Nb2As3P (C2/m)

The starting structure is that of NbAs2 (C2/m), with 1/4 of the As replaced by P in one ordered arrangement.

We optimised the atoms and lattice with plane-wave PBE in GPAW, keeping the symmetry. For comparison we relaxed it with the machine-learned potential MACE-MPA-0.

Computing times, on virtual CPUs of a shared server
Method | k-points | One run
PBE (GPAW) | 8×8×2 | 2 min on 6 CPUs
MACE-MPA-0 | n/a | under 1 s on 1 CPU
One run is the wall time to compute the 12-atom cell from scratch, at fixed geometry with those k-points, plus any analysis of its bands, orbitals and charges, which differs between methods.

The formation energy's elemental references include orthorhombic P.

Method | Formation energy (eV/atom) | Volume per atom (Å³) | Bulk modulus (GPa)
PBE | −0.577 | 17.83 | n/a
MACE-MPA-0 | −0.568 | 17.59 | 150

It has no band gap in PBE.

At 0 K, MACE-MPA-0 finds no imaginary vibration in a supercell of 48 atoms.

The crystal is monoclinic (C2/m). Its primitive cell in extended XYZ format, in Å:
12
Lattice="4.6436 -1.6856 -0.0207 4.6436 1.6856 -0.0207 -1.7016 0 13.6755" pbc="T T T"
P 0.403 0 7.52
P 7.183 0 6.114
As 4.468 0 10.393
As 6.888 0 9.993
As 1.646 0 12.928
As 0.698 0 3.641
As 3.117 0 3.241
As 5.94 0 0.706
Nb -0.996 0 12.32
Nb 3.066 0 8.093
Nb 4.519 0 5.541
Nb 8.582 0 1.314